WHf5Cr2N8 (Cm)

WHf5Cr2N8 was derived from WMo5Cr2N8 (Cm; itself made from MoN by substitution) by replacing Mo by Hf.

The geometry is from PBEsol (420 eV cutoff) under symmetry constraints. Single-point runs followed with the hybrid HSE06.

Computing times, on virtual CPUs of a shared Intel Xeon (Granite Rapids) server
Method | k-points | One run
PBEsol | 6×6×5 | 2.6 min on 8 CPUs
HSE06 | 3×3×3 | 7.9 min on 8 CPUs
One run is the wall time to compute the 16-atom cell from scratch, at fixed geometry with those k-points, plus any analysis of its bands, orbitals and charges, which differs between methods.

The density of states is a broadened average over interpolated bands, and can be 20% or more from the value at the Fermi level itself. Bulk WHf5Cr2N8 was computed with parallel spins. At its relaxed geometry under PBEsol, one antiparallel start ends about 55 meV per magnetic atom lower, so the moment, gap and stability given are not the ground state's.

The crystal is monoclinic (Cm). Its primitive cell in extended XYZ format, in Å:
16
Lattice="5.1098 -3.0016 -0.0128 5.1098 3.0016 -0.0128 -0.014 0 5.5814" pbc="T T T"
N 1.717 0 1.479
N 5.956 1.539 4.199
N 5.956 -1.539 4.199
N 4.257 1.48 1.472
N 4.257 -1.48 1.472
N 8.433 0 4.131
N 3.363 0 4.165
N 6.881 0 1.503
Cr 2.541 -1.341 2.84
Cr 2.541 1.341 2.84
Hf 5.155 0 2.831
Hf 7.674 -1.48 0.033
Hf 7.674 1.48 0.033
Hf 5.107 0 0.041
Hf 10.167 0 2.813
W 10.21 0 0.023

Method | Formation energy (eV/atom) | Spin moment per atom (μB) | Volume per atom (Å³) | Density of states within 0.4 eV of E_F (states/eV per atom)
PBEsol | −1.108 | 0.12 | 10.70 | 0.41
HSE06 | n/a | 0.35 | n/a | n/a

It has no band gap in PBEsol, and the states at the Fermi level are mainly Cr d and Hf d.

The machine-learned potential MACE-MPA-0 relaxes the crystal into a higher symmetry, or very nearly so.